Relaxed structures: WTe2

One point defect at a time was put into strained WTe2: Te vacancy; W-on-Te antisite. The perfect cell has 24 atoms. Its lattice was held, and the atoms relaxed.

WTe2 (P63/mmc), under +2.4% of biaxial strain in the (0001) plane, relaxed in rev-vdW-DF2 (VASP):
{"group": "P6_3/mmc", "cell": {"a": 3.621, "c": 13.947}, "sites": [["Te", "4f", "1/3", "2/3", 0.1216], ["W", "2d", "1/3", "2/3", 0.75]]}

A neutral Te vacancy in WTe2 (P63/mmc), under +2.4% of biaxial strain in the (0001) plane, 24-atom cell, relaxed in rev-vdW-DF2 (VASP):
{"group": "P3m1", "cell": {"a": 7.241, "c": 13.947}, "sites": [["Te", "1a", 0, 0, 0.6119], ["Te", "1c", "2/3", "1/3", 0.1205], ["Te", "1c", "2/3", "1/3", 0.3776], ["Te", "3d", 0.0085, 0.5042, 0.6273], ["Te", "3d", 0.1661, 0.3322, 0.1208], ["Te", "3d", 0.1671, 0.3343, 0.3775], ["Te", "3d", 0.5002, 0.0005, 0.8777], ["W", "1a", 0, 0, 0.2498], ["W", "1c", "2/3", "1/3", 0.7508], ["W", "3d", 0.1512, 0.3024, 0.7514], ["W", "3d", 0.5001, 0.0002, 0.2489]]}

A neutral W-on-Te antisite in WTe2 (P63/mmc), under +2.4% of biaxial strain in the (0001) plane, 24-atom cell, spin-polarized, relaxed in rev-vdW-DF2 (VASP):
{"group": "P3m1", "cell": {"a": 7.241, "c": 13.947}, "sites": [["Te", "1a", 0, 0, 0.6094], ["Te", "1c", "2/3", "1/3", 0.1164], ["Te", "1c", "2/3", "1/3", 0.3749], ["Te", "3d", 0.0028, 0.5014, 0.6289], ["Te", "3d", 0.003, 0.5015, 0.88], ["Te", "3d", 0.1645, 0.329, 0.1176], ["Te", "3d", 0.1681, 0.3363, 0.3745], ["W", "1a", 0, 0, 0.2482], ["W", "1a", 0, 0, 0.8805], ["W", "1c", "2/3", "1/3", 0.7545], ["W", "3d", 0.1449, 0.2898, 0.7594], ["W", "3d", 0.5008, 0.0017, 0.245]]}
